Cu3C (R-3c)

This crystal was built from Ni3C (R-3c) by replacing Ni by Cu.

Structure relaxed by r2SCAN in our DFT code. Relaxed separately: PBEsol (our DFT code), the machine-learned potential MACE-MPA-0 and MS-B86bl (VASP).

Computing times, on virtual CPUs of a shared AMD EPYC server
Method | k-points | One run
r2SCAN (our DFT code) | 10×10×10 | 54 s on 1 CPU
r2SCAN (GPAW) | 10×10×10 | not given
PBEsol (our DFT code) | 10×10×10 | 37 s on 1 CPU
MS-B86bl (VASP) | 10×10×10 | not given
r2SCAN+rVV10 (our DFT code) | 10×10×10 | 42 s on 1 CPU
MACE-MPA-0 | n/a | under 1 s on 1 CPU
One run is the wall time to compute the 8-atom cell from scratch, at fixed geometry with those k-points, plus any analysis of its bands, orbitals and charges, which differs between methods.

The formation energy's elemental references include diamond-cubic C. MS-B86bl is a meta-GGA “made simple”, meant for molecules on metals. The density of states is a broadened average over interpolated bands, and can be 20% or more from the value at the Fermi level itself.

Property | r2SCAN | PBEsol | MACE-MPA-0 | MS-B86bl
Formation energy (eV/atom) | 0.605 | 0.613 | 0.547 | 0.666
Volume per atom (Å³) | 11.14 | 10.88 | 11.38 | 11.17
Bulk modulus (GPa) | n/a | n/a | 83 | n/a
Density of states within 0.4 eV of E_F (states/eV per atom) | 0.48 | 0.49 | n/a | 0.49

It has no band gap in r2SCAN. The hybrid HSE06 in our DFT code has no result, as it relaxes the crystal to another structure.

At 0 K, PBEsol finds it unstable, with imaginary vibration at the zone centre (down to 52i cm⁻¹). In r2SCAN it is unstable against its elements.

The crystal is trigonal (R-3c). Its primitive cell in extended XYZ format, in Å:
8
Lattice="2.3016 1.3288 4.8563 -2.3016 1.3288 4.8563 0 -2.6577 4.8563" pbc="T T T"
C 0 0 7.285
C 0 0 0
Cu -0.732 -1.329 6.07
Cu 0.732 1.329 8.499
Cu 1.517 0.03 6.07
Cu -1.517 -0.03 8.499
Cu -0.785 1.299 6.07
Cu 0.785 -1.299 8.499